Relaxed structures: GeSi2O6

One point defect at a time was put into GeSi2O6: Si vacancy; Ge vacancy. The perfect cell has 36 atoms. Its lattice was held, and the atoms relaxed.

A neutral Ge vacancy in GeSi2O6 (C2), 36-atom cell, spin-polarized, relaxed in r2SCAN (VASP):
{"group": "C2", "cell": {"a": 10.991, "b": 9.808, "c": 8.65, "beta": 90.59}, "sites": [["Ge", "2a", 0, 0.2797, 0], ["Ge", "2a", 0, 0.7471, 0], ["Ge", "2b", 0, 0.5181, 0.5], ["O", "4c", 0.041, 0.1264, 0.6665], ["O", "4c", 0.0488, 0.8524, 0.1507], ["O", "4c", 0.0553, 0.3808, 0.1489], ["O", "4c", 0.0589, 0.618, 0.6481], ["O", "4c", 0.0968, 0.8964, 0.4615], ["O", "4c", 0.121, 0.182, 0.9327], ["O", "4c", 0.1212, 0.6461, 0.9376], ["O", "4c", 0.1217, 0.4207, 0.4368], ["O", "4c", 0.2212, 0.7141, 0.3023], ["O", "4c", 0.2227, 0.9721, 0.7917], ["O", "4c", 0.225, 0.2234, 0.283], ["O", "4c", 0.2441, 0.4682, 0.7642], ["Si", "4c", 0.1518, 0.8599, 0.2853], ["Si", "4c", 0.169, 0.1228, 0.7683], ["Si", "4c", 0.1699, 0.3737, 0.2694], ["Si", "4c", 0.1746, 0.6133, 0.7662]]}

A neutral Ge vacancy in GeSi2O6 (C2), 36-atom cell, spin-polarized, relaxed in PBE (VASP):
{"group": "C2", "cell": {"a": 11.151, "b": 10.011, "c": 8.807, "beta": 90.69}, "sites": [["Ge", "2a", 0, 0.2733, 0], ["Ge", "2a", 0, 0.7513, 0], ["Ge", "2b", 0, 0.5138, 0.5], ["O", "4c", 0.0383, 0.121, 0.6621], ["O", "4c", 0.057, 0.8546, 0.1445], ["O", "4c", 0.059, 0.616, 0.6437], ["O", "4c", 0.0609, 0.3752, 0.1425], ["O", "4c", 0.1063, 0.9112, 0.4429], ["O", "4c", 0.1165, 0.1732, 0.9287], ["O", "4c", 0.1175, 0.6511, 0.933], ["O", "4c", 0.118, 0.4153, 0.4328], ["O", "4c", 0.2238, 0.9732, 0.7857], ["O", "4c", 0.2288, 0.2239, 0.2844], ["O", "4c", 0.2292, 0.7189, 0.2989], ["O", "4c", 0.2364, 0.4703, 0.7759], ["Si", "4c", 0.1613, 0.8631, 0.2758], ["Si", "4c", 0.1649, 0.1199, 0.7633], ["Si", "4c", 0.1706, 0.3711, 0.2684], ["Si", "4c", 0.171, 0.6156, 0.7653]]}
